Tetragonal KNaMnH6 from first principles

This crystal was modelled from K2MnH6 (Fm-3m) by replacing 50% of the K by Na in an ordered pattern, then rearranging the Na and K atoms into a pattern of space group P4/nmm.

Method
GPAW relaxed the cell in PBEsol, with GPAW's PBE PAW data sets, plane waves to 500 eV, Gaussian smearing of 0.02 eV. That geometry also served for the hybrid HSE06+SOC (VASP).

Computing times, on virtual CPUs of a shared Intel Xeon server
Method | k-points | One run
PBEsol (GPAW) | 4×4×3 | 2.7 min on 2 CPUs
r2SCAN (Quantum ESPRESSO) | 4×4×3 | not given
rMGGAC (VASP) | 4×4×3 | not given
DSH (VASP) | 2×2×2 | not given
HSE06+SOC (VASP) | 2×2×2 | not given
HSE06 (VASP) | 2×2×2 | not given
PBEsol+DMFT (w2dynamics) | 6×6×4 | not given
One run is the wall time to compute the 18-atom cell from scratch, at fixed geometry with those k-points, plus any analysis of its bands, orbitals and charges, which differs between methods. One run of DSH (VASP) leaves out the run for its permittivity. DMFT's k-points and times are for primitive cells, which can have fewer atoms, and one run covers its bands and all the iterations of its loop.

The formation energy's elemental references include antiferromagnetic fcc Mn. Bulk KNaMnH6 (P4/nmm order) was computed with parallel spins. At its relaxed geometry under PBEsol, one antiparallel start ends within 15 meV per magnetic atom, so the true order is left open.

Structure
The crystal is tetragonal (P4/nmm). Its primitive cell in fractional coordinates:
a, b, c = 5.397, 5.397, 7.673 Å; α, β, γ = 90°, 90°, 90°
H 0 0 0.2296
H 0.5 0.5 0.698
H 0 0 0.802
H 0.5 0.5 0.2704
H 0.7142 0.7142 0.4638
H 0.2142 0.2142 0.0362
H 0.2858 0.2858 0.4638
H 0.7858 0.7858 0.0362
H 0.2858 0.7142 0.4638
H 0.7858 0.2142 0.0362
H 0.7142 0.2858 0.4638
H 0.2142 0.7858 0.0362
Na 0 0.5 0.25
Na 0.5 0 0.25
K 0.5 0 0.75
K 0 0.5 0.75
Mn 0 0 0.0193
Mn 0.5 0.5 0.4807

Properties
Method | Band gap (eV) | Formation energy (eV/atom) | Spin moment per atom (μB) | Volume per atom (Å³)
PBEsol | 2.07 | −0.080 | 0.33 | 12.42
HSE06+SOC | 3.98 | n/a | 0.33 | n/a

In PBEsol the conduction edge is mainly Mn d. Dynamical mean-field theory (PBEsol+DMFT in w2dynamics; U = 6 eV and J = 0.76 eV on Mn d) describes the paramagnet at 600 K. Such results depend on U and J, and a gap is typically 0.6 eV off. The paramagnet is an insulator, whose states are 3% Mn d just below the gap and 96% just above. It has a gap of about 2.2 eV and unscreened d moments of up to 3.2 μB.

Stability
At 0 K, PBEsol finds no imaginary vibration at the zone centre, though the machine-learned potential PET-OMat-S finds it unstable, with imaginary vibration at the zone centre (down to 211i cm⁻¹).